RhSn4 (Ccce)

The starting structure is a calculated one from the Open Quantum Materials Database.

r2SCAN: meta-GGA DFT (VASP), gave the structure
PBEsol: plane-wave DFT (VASP), relaxed for itself
PET-OMAD-S: machine-learned potential, relaxed for itself

Computing times, on virtual CPUs of a shared Intel Xeon server
Method | k-points | One run
r2SCAN (VASP) | 6×6×5 | not given
r2SCAN (GPAW) | 6×6×5 | 4.8 min on 8 CPUs
PBEsol (VASP) | 6×6×5 | not given
r2SCAN-L (VASP) | 6×6×5 | not given
MS-PBEl (VASP) | 6×6×5 | not given
HSE06 (VASP) | 6×6×6 | not given
PET-OMAD-S | n/a | under 1 s on 1 CPU
One run is the wall time to compute the 10-atom cell from scratch, at fixed geometry with those k-points, plus any analysis of its bands, orbitals and charges, which differs between methods. HSE06 (VASP) takes its exact exchange from every second k-point along each axis.

The density of states is a broadened average over interpolated bands, and can be 20% or more from the value at the Fermi level itself.

Property | r2SCAN | PBEsol | PET-OMAD-S
Formation energy (eV/atom) | −0.206 | −0.320 | −0.319
Volume per atom (Å³) | 23.30 | 22.73 | 22.63
Bulk modulus (GPa) | n/a | 77 | 72
Density of states at E_F (states/eV per atom) | 0.34 | 0.39 | n/a
Shear modulus (GPa) | n/a | 33 | 29
Debye temperature from elasticity (K) | n/a | 231 | 218
Highest phonon at Γ (cm⁻¹) | n/a | 188 | 182

It has no band gap in r2SCAN, and the states at the Fermi level are mainly Sn p and Rh d. It has none in HSE06 either.

A sample of this composition has been made, with a cell that fits P3121 (Nakamura, 2023).

At 0 K, PBEsol finds no imaginary vibration at the zone centre.

The crystal is orthorhombic (Ccce). Its primitive cell in extended XYZ format, in Å:
10
Lattice="3.1606 -5.8761 0 3.1606 5.8761 0 0 0 6.2736" pbc="T T T"
Rh 0 0 3.137
Rh 3.161 0 0
Sn 1.153 -1.503 5.14
Sn 2.007 1.503 4.27
Sn 5.168 1.503 5.14
Sn 4.314 -1.503 4.27
Sn 1.153 1.503 1.133
Sn 2.007 -1.503 2.003
Sn 5.168 -1.503 1.133
Sn 4.314 1.503 2.003